Computed properties of TaPtNi2Si4 (Pm)

TaPtNi2Si4 was modelled from ZrPtNi2Si4 (Pm; itself made from PtSi by substitution) by replacing Zr by Ta.

Structure relaxed by PBEsol in the program VASP.

Computing times, on virtual CPUs of a shared server
Method | k-points | One run
PBEsol (VASP) | 6×11×8 | 3.4 min on 2 CPUs
TPSS (VASP) | 6×11×8 | 3.6 min on 8 CPUs
One run is the wall time to compute the 8-atom cell from scratch, at fixed geometry with those k-points, plus any analysis of its bands, orbitals and charges, which differs between methods.

The cell's proportions changed by 38% as it relaxed. A machine-learned potential finds that this structure, once disturbed, distorts and gains at least 14 meV per atom. The density of states is a broadened average over interpolated bands, and can be 20% or more from the value at the Fermi level itself. The properties listed below are for a state with no moment on Ni.

The crystal is monoclinic (Pm). Its primitive cell in extended XYZ format, in Å:
8
Lattice="6.8308 0 0.2858 0 2.9329 0 0.246 0 5.3514" pbc="T T T"
Si 5.226 0 0.951
Si 1.956 1.466 4.42
Si 1.162 0 2.336
Si 5.707 1.466 3.207
Ni 6.872 0 4.552
Ni 0.191 1.466 0.898
Ta 3.222 1.466 1.808
Pt 3.971 0 4.378

Method | Formation energy (eV/atom) | Volume per atom (Å³) | Density of states at E_F (states/eV per atom)
PBEsol | −0.434 | 13.38 | 0.30

It has no band gap in PBEsol. The machine-learned potential SevenNet-l3i5 has no result, as it relaxes the crystal to another structure.